Cr2TiTaN4 (Cm)

Cr2TiTaN4 was modelled from Cr2TiNbN4 (R3m; itself made from TiN by substitution) by replacing Nb by Ta.

Our DFT code relaxed the cell in PBEsol, with our DFT code's soft PAW datasets, plane waves to 420 eV, Gaussian smearing of 0.1 eV. A copy was also relaxed with the machine-learned potential PET-OMat-S.

Computing times, on virtual CPUs of a shared Intel Xeon server
Method | k-points | One run
PBEsol (our DFT code) | 11×7×11 | 85 s on 16 CPUs
r2SCAN (our DFT code) | 11×7×11 | 2.2 min on 12 CPUs
mBEEF (VASP) | 11×7×11 | not given
PET-OMat-S | n/a | under 1 s on 1 CPU
PBEsol+DMFT (w2dynamics) | 12×8×12 | not given
One run is the wall time to compute the 16-atom cell from scratch, at fixed geometry with those k-points, plus any analysis of its bands, orbitals and charges, which differs between methods. DMFT's k-points and times are for primitive cells, which can have fewer atoms, and one run covers its bands and all the iterations of its loop.

The density of states is a broadened average over interpolated bands, and can be 20% or more from the value at the Fermi level itself. Bulk Cr2TiTaN4 was computed with one antiparallel order, which can lower its symmetry. At its relaxed geometry under PBEsol, the parallel order ends about 125 meV per magnetic atom higher, and no other order was tried.

The crystal is monoclinic (Cm). Its primitive cell in POSCAR format:
Cr2TiTaN4
1.0
2.9851 0 0
0 -5.1331 -0.0128
-1.4925 -0.8794 -9.6231
N Ti Cr Ta
8 2 4 2
Direct
0.0533 0.3127 0.1066
0.1908 0.9345 0.3817
0.8166 0.0609 0.6332
0.9351 0.6872 0.8703
0.5578 0.8159 0.1157
0.6948 0.44 0.3895
0.3182 0.5611 0.6365
0.4376 0.1863 0.8752
0.7539 0.7433 0.5079
0.2525 0.2496 0.505
0.9944 0.9894 0.9887
0.3753 0.8861 0.7507
0.4932 0.501 0.9864
0.8759 0.3764 0.7517
0.6252 0.1406 0.2503
0.1253 0.6152 0.2507

Method | Formation energy (eV/atom) | Volume per atom (Å³) | Bulk modulus (GPa) | Density of states within 0.4 eV of E_F (states/eV per atom)
PBEsol | −1.014 | 9.21 | n/a | 0.41
PET-OMat-S | −0.912 | 9.51 | 234 | n/a

It has no band gap in PBEsol, and the states at the Fermi level are mainly Cr d and Ti d. The hybrid HISS in our DFT code has no result, as its relaxation didn't settle in 14 steps. The hybrid HSE06 in our DFT code has no result, as its relaxation didn't settle in 14 steps. Dynamical mean-field theory (PBEsol+DMFT in w2dynamics; U = 5.7 eV and J = 0.7 eV on Cr d; U = 4.6 eV and J = 0.57 eV on Ti d; a static U of 6 eV on N p) describes the paramagnet at 600 K. Such results depend on U and J, and some true Mott insulators stay metals. The paramagnet is a bad metal, in which d electrons of Cr scatter too strongly to form quasiparticles, so it has no mass enhancement. It has unscreened d moments of up to 2.6 μB.

At 0 K, PET-OMat-S finds no imaginary vibration in a supercell of 64 atoms.